Li2HfTa (Pmm2)

This crystal was built from Li2ScTa (Pmm2; itself made from HfZr by substitution) by replacing Sc by Hf.

We optimised the atoms and lattice with plane-wave PBEsol in VASP, keeping the symmetry. For comparison we relaxed it with the machine-learned potential SevenNet-l3i5.

Computing times, on virtual CPUs of a shared server
Method | k-points | One run
PBEsol (VASP) | 13×7×7 | not given
r2SCAN (Quantum ESPRESSO) | 13×7×7 | 6.7 min on 4 CPUs
SevenNet-l3i5 | n/a | under 1 s on 1 CPU
One run is the wall time to compute the 4-atom cell from scratch, at fixed geometry with those k-points, plus any analysis of its bands, orbitals and charges, which differs between methods.

The density of states is a broadened average over interpolated bands, and can be 20% or more from the value at the Fermi level itself. The Fermi velocity is from interpolated bands, which at times puts it 10 to 20% too low.

The crystal is orthorhombic (Pmm2). Its primitive cell in extended XYZ format, in Å:
4
Lattice="2.8121 0 0 0 5.3317 0 0 0 4.9124" pbc="T T T"
Li 0 0 4.842
Li 1.406 0 2.481
Hf 1.406 2.666 0.842
Ta 0 2.666 3.297

Formation energy (eV/atom): PBEsol gives 0.373, SevenNet-l3i5 gives 0.380
Volume per atom (Å³): PBEsol gives 18.41, SevenNet-l3i5 gives 18.85
Density of states at E_F (states/eV per atom): PBEsol gives 0.62
Mean Fermi velocity (10⁵ m/s): PBEsol gives 4.6

It has no band gap in PBEsol, and the states at the Fermi level are mainly Ta d and Hf d.

At 0 K, SevenNet-l3i5 finds it unstable against strain. In PBEsol it is unstable against its elements.